Relaxed structures: Sr2MgAg

In Sr2MgAg, one Mg atom in 8 was replaced by Cd or Pb. All runs used one cell of 32 atoms, in which the atoms and the lattice relaxed.

Sr2MgAg (Fm-3m), relaxed in r2SCAN:
{"group": "Fm-3m", "cell": {"a": 8.09}, "sites": [["Ag", "4b", 0, 0, 0.5], ["Mg", "4a", 0, 0, 0], ["Sr", "8c", 0.25, 0.25, 0.25]]}

Sr2MgAg (Fm-3m), relaxed in PBEsol:
{"group": "Fm-3m", "cell": {"a": 7.957}, "sites": [["Ag", "4b", 0, 0, 0.5], ["Mg", "4a", 0, 0, 0], ["Sr", "8c", 0.25, 0.25, 0.25]]}

Sr2MgAg (Fm-3m), relaxed in r2SCAN+SOC:
{"group": "Fm-3m", "cell": {"a": 8.089}, "sites": [["Ag", "4b", 0, 0, 0.5], ["Mg", "4a", 0, 0, 0], ["Sr", "8c", 0.25, 0.25, 0.25]]}

Sr2MgAg (Fm-3m), relaxed in HSE06:
{"group": "Fm-3m", "cell": {"a": 8.172}, "sites": [["Ag", "4b", 0, 0, 0.5], ["Mg", "4a", 0, 0, 0], ["Sr", "8c", 0.25, 0.25, 0.25]]}

Cd substituting for Mg in Sr2MgAg (Fm-3m), 1 in 8, relaxed in r2SCAN:
{"group": "Fm-3m", "cell": {"a": 16.146}, "sites": [["Ag", "8c", 0.25, 0.25, 0.25], ["Ag", "24e", 0, 0, 0.2547], ["Cd", "4a", 0, 0, 0], ["Mg", "4b", 0, 0, 0.5], ["Mg", "24d", 0, 0.25, 0.25], ["Sr", "32f", 0.1227, 0.1227, 0.1227], ["Sr", "32f", 0.1255, 0.1255, 0.3745]]}

Cd substituting for Mg in Sr2MgAg (Fm-3m), 1 in 8, relaxed in PBEsol:
{"group": "Fm-3m", "cell": {"a": 15.878}, "sites": [["Ag", "8c", 0.25, 0.25, 0.25], ["Ag", "24e", 0, 0, 0.2542], ["Cd", "4a", 0, 0, 0], ["Mg", "4b", 0, 0, 0.5], ["Mg", "24d", 0, 0.25, 0.25], ["Sr", "32f", 0.1227, 0.1227, 0.1227], ["Sr", "32f", 0.1255, 0.1255, 0.3745]]}

Cd substituting for Mg in Sr2MgAg (Fm-3m), 1 in 8, relaxed in r2SCAN+SOC:
{"group": "Fm-3m", "cell": {"a": 16.14}, "sites": [["Ag", "8c", 0.25, 0.25, 0.25], ["Ag", "24e", 0, 0, 0.2548], ["Cd", "4a", 0, 0, 0], ["Mg", "4b", 0, 0, 0.5], ["Mg", "24d", 0, 0.25, 0.25], ["Sr", "32f", 0.1226, 0.1226, 0.1226], ["Sr", "32f", 0.1255, 0.1255, 0.3745]]}

Cd substituting for Mg in Sr2MgAg (Fm-3m), 1 in 8, relaxed in HSE06:
{"group": "Fm-3m", "cell": {"a": 16.314}, "sites": [["Ag", "8c", 0.25, 0.25, 0.25], ["Ag", "24e", 0, 0, 0.254], ["Cd", "4a", 0, 0, 0], ["Mg", "4b", 0, 0, 0.5], ["Mg", "24d", 0, 0.25, 0.25], ["Sr", "32f", 0.123, 0.123, 0.123], ["Sr", "32f", 0.1253, 0.1253, 0.3747]]}

Pb substituting for Mg in Sr2MgAg (Fm-3m), 1 in 8, relaxed in r2SCAN:
{"group": "Fm-3m", "cell": {"a": 16.171}, "sites": [["Ag", "8c", 0.25, 0.25, 0.25], ["Ag", "24e", 0, 0, 0.2589], ["Mg", "4b", 0, 0, 0.5], ["Mg", "24d", 0, 0.25, 0.25], ["Pb", "4a", 0, 0, 0], ["Sr", "32f", 0.1221, 0.1221, 0.1221], ["Sr", "32f", 0.1263, 0.1263, 0.3737]]}

Pb substituting for Mg in Sr2MgAg (Fm-3m), 1 in 8, relaxed in PBEsol:
{"group": "Fm-3m", "cell": {"a": 15.899}, "sites": [["Ag", "8c", 0.25, 0.25, 0.25], ["Ag", "24e", 0, 0, 0.2565], ["Mg", "4b", 0, 0, 0.5], ["Mg", "24d", 0, 0.25, 0.25], ["Pb", "4a", 0, 0, 0], ["Sr", "32f", 0.1226, 0.1226, 0.1226], ["Sr", "32f", 0.1259, 0.1259, 0.3741]]}

Pb substituting for Mg in Sr2MgAg (Fm-3m), 1 in 8, relaxed in r2SCAN+SOC:
{"group": "Fm-3m", "cell": {"a": 16.157}, "sites": [["Ag", "8c", 0.25, 0.25, 0.25], ["Ag", "24e", 0, 0, 0.259], ["Mg", "4b", 0, 0, 0.5], ["Mg", "24d", 0, 0.25, 0.25], ["Pb", "4a", 0, 0, 0], ["Sr", "32f", 0.122, 0.122, 0.122], ["Sr", "32f", 0.1263, 0.1263, 0.3737]]}

Pb substituting for Mg in Sr2MgAg (Fm-3m), 1 in 8, relaxed in HSE06:
{"group": "Fm-3m", "cell": {"a": 16.334}, "sites": [["Ag", "8c", 0.25, 0.25, 0.25], ["Ag", "24e", 0, 0, 0.2584], ["Mg", "4b", 0, 0, 0.5], ["Mg", "24d", 0, 0.25, 0.25], ["Pb", "4a", 0, 0, 0], ["Sr", "32f", 0.1217, 0.1217, 0.1217], ["Sr", "32f", 0.1267, 0.1267, 0.3733]]}
